Crystal record: La2Ag2Zr3O10 (I4/mmm)

La2Ag2Zr3O10 was modelled from La2Ag2Ti3O10 (I4/mmm) by replacing Ti by Zr.

Quantum ESPRESSO relaxed the cell in LDA, with GBRV 1.5 ultrasoft LDA pseudopotentials, cutoffs of 50 Ry for the orbitals and 400 Ry for the density, and Gaussian smearing of 0.02 eV. That geometry also served for r2SCAN+rVV10 (VASP). A copy was also relaxed with the machine-learned potential MACE-MPA-0+D3(BJ).

Computing times, on virtual CPUs of a shared server
Method | k-points | One run
LDA (Quantum ESPRESSO) | 5×5×5 | 3.8 min on 8 CPUs
r2SCAN+rVV10 (VASP) | 5×5×5 | not given
MACE-MPA-0+D3(BJ) | n/a | under 1 s on 1 CPU
One run is the wall time to compute the 17-atom cell from scratch, at fixed geometry with those k-points, plus any analysis of its bands, orbitals and charges, which differs between methods.

A machine-learned potential finds that this structure, once disturbed, distorts and gains at least 109 meV per atom.

data_La2Ag2Zr3O10
_symmetry_space_group_name_H-M 'I4/mmm'
_symmetry_Int_Tables_number 139
_cell_length_a 3.982
_cell_length_b 3.982
_cell_length_c 29.317
_cell_angle_alpha 90
_cell_angle_beta 90
_cell_angle_gamma 90
loop_
_atom_site_label
_atom_site_fract_x
_atom_site_fract_y
_atom_site_fract_z
O1 0 0 0.2132
O2 0 0.5 0.1286
O3 0 0 0.0696
O4 0 0.5 0
Zr1 0 0 0.1477
Zr2 0 0 0
Ag1 0 0 0.2862
La1 0 0 0.4242

Zr has 6 O at 1.92 to 2.29 Å.

Property | Method and value
Band gap (eV) | LDA gives 1.49, r2SCAN+rVV10 gives 1.92
Formation energy (eV/atom) | LDA gives −3.013, MACE-MPA-0+D3(BJ) gives −2.881
Volume per atom (Å³) | LDA gives 13.67, MACE-MPA-0+D3(BJ) gives 14.72
Harmonic-mean electron mass (m_e) | LDA gives 0.617

In LDA the gap is indirect; the valence edge is mainly O p and Ag d.

At 0 K, MACE-MPA-0+D3(BJ) finds it unstable, with imaginary vibration at the zone centre (down to 157i cm⁻¹).